Relaxed structures: Mg2C3

Shear strain was applied to Mg2C3 between [001] and [010]. The strain is the decrease of the right angle between them, in hundredths of a radian. Only the atoms relaxed in the strained cells.

Mg2C3 (Pnnm), +2.25% shear strain between [001] and [010], relaxed in r2SCAN (our DFT code):
{"group": "P2_1/c", "cell": {"a": 3.718, "b": 5.264, "c": 7.33, "beta": 119.18}, "sites": [["C", "2a", 0, 0, 0], ["C", "4e", 0.1223, 0.2069, 0.1173], ["Mg", "4e", 0.2105, 0.6082, 0.2089]]}

Mg2C3 (Pnnm), +2.25% shear strain between [001] and [010], relaxed in PBEsol (VASP):
{"group": "P2_1/c", "cell": {"a": 3.707, "b": 5.267, "c": 7.317, "beta": 119.14}, "sites": [["C", "2a", 0, 0, 0], ["C", "4e", 0.1229, 0.208, 0.1178], ["Mg", "4e", 0.2104, 0.6086, 0.2087]]}

Mg2C3 (Pnnm), +4.5% shear strain between [001] and [010], relaxed in r2SCAN (our DFT code):
{"group": "P2_1/c", "cell": {"a": 3.718, "b": 5.264, "c": 7.258, "beta": 118.2}, "sites": [["C", "2a", 0, 0, 0], ["C", "4e", 0.1271, 0.2069, 0.1171], ["Mg", "4e", 0.2121, 0.6082, 0.2088]]}

Mg2C3 (Pnnm), +4.5% shear strain between [001] and [010], relaxed in PBEsol (VASP):
{"group": "P2_1/c", "cell": {"a": 3.708, "b": 5.267, "c": 7.245, "beta": 118.17}, "sites": [["C", "2a", 0, 0, 0], ["C", "4e", 0.1278, 0.2079, 0.1176], ["Mg", "4e", 0.2121, 0.6085, 0.2086]]}

Mg2C3 (Pnnm), +6.75% shear strain between [001] and [010], relaxed in r2SCAN (our DFT code):
{"group": "P2_1/c", "cell": {"a": 3.72, "b": 5.264, "c": 7.187, "beta": 117.23}, "sites": [["C", "2a", 0, 0, 0], ["C", "4e", 0.1316, 0.2067, 0.1167], ["Mg", "4e", 0.2138, 0.608, 0.2087]]}

Mg2C3 (Pnnm), +6.75% shear strain between [001] and [010], relaxed in PBEsol (VASP):
{"group": "P2_1/c", "cell": {"a": 3.709, "b": 5.267, "c": 7.174, "beta": 117.19}, "sites": [["C", "2a", 0, 0, 0], ["C", "4e", 0.1325, 0.2077, 0.1172], ["Mg", "4e", 0.2139, 0.6084, 0.2085]]}
